Relaxed structures: SnSSe

In a sheet of SnSSe, a fraction x of the Se atoms was replaced by Te. Every composition used one cell of 12 atoms with 4 of these sites, and the atoms and the in-plane lattice relaxed.

A sheet of Sn4S4TeSe3, relaxed in PBEsol (GPAW):
12
Lattice="7.5059 0 0 -3.7529 6.5003 0 0 0 16.0957" pbc="T T F"
S 1.876 1.084 6.508
S 5.63 1.084 6.508
S 0 4.332 6.508
S 3.753 4.334 6.499
Sn 1.885 3.255 7.948
Sn 5.621 3.255 7.948
Sn 3.753 6.49 7.948
Sn 3.753 0 7.959
Se 3.753 2.177 9.542
Se -1.885 5.412 9.542
Se 1.885 5.412 9.542
Te 0 2.167 9.81

A sheet of Sn2S2TeSe, relaxed in PBEsol (GPAW):
12
Lattice="7.4251 0 0 -3.7125 6.6166 0 0 0 16.129" pbc="T T F"
S 1.856 1.088 6.524
S 5.569 1.088 6.524
S 0 4.445 6.472
S 3.713 4.445 6.472
Sn -1.856 3.346 7.892
Sn 1.856 3.346 7.892
Sn 0 6.608 7.973
Sn 3.713 6.608 7.973
Se -1.856 5.473 9.539
Se 1.856 5.473 9.539
Te 0 2.197 9.83
Te 3.713 2.197 9.83

A sheet of Sn4S4Te3Se, relaxed in PBEsol (GPAW):
12
Lattice="7.576 0 0 -3.788 6.561 0 0 0 16.1624" pbc="T T F"
S 1.894 1.094 6.535
S 5.682 1.058 6.482
S 0.031 4.392 6.482
S 3.757 4.392 6.482
Sn -1.894 3.28 7.843
Sn 1.894 3.302 7.947
Sn 0.018 6.55 7.947
Sn 3.77 6.55 7.947
Se 1.894 5.467 9.543
Te -0.029 2.204 9.816
Te 3.817 2.204 9.816
Te -1.894 5.434 9.816

A sheet of SnSTe, relaxed in PBEsol (GPAW):
12
Lattice="7.6257 0 0 -3.8128 6.604 0 0 0 16.1957" pbc="T T F"
S 1.906 1.101 6.495
S 5.719 1.101 6.495
S 0 4.403 6.495
S 3.813 4.403 6.495
Sn 0 0 7.912
Sn 3.813 0 7.912
Sn -1.906 3.302 7.912
Sn 1.906 3.302 7.912
Te 0 2.201 9.806
Te 3.813 2.201 9.806
Te -1.906 5.503 9.806
Te 1.906 5.503 9.806
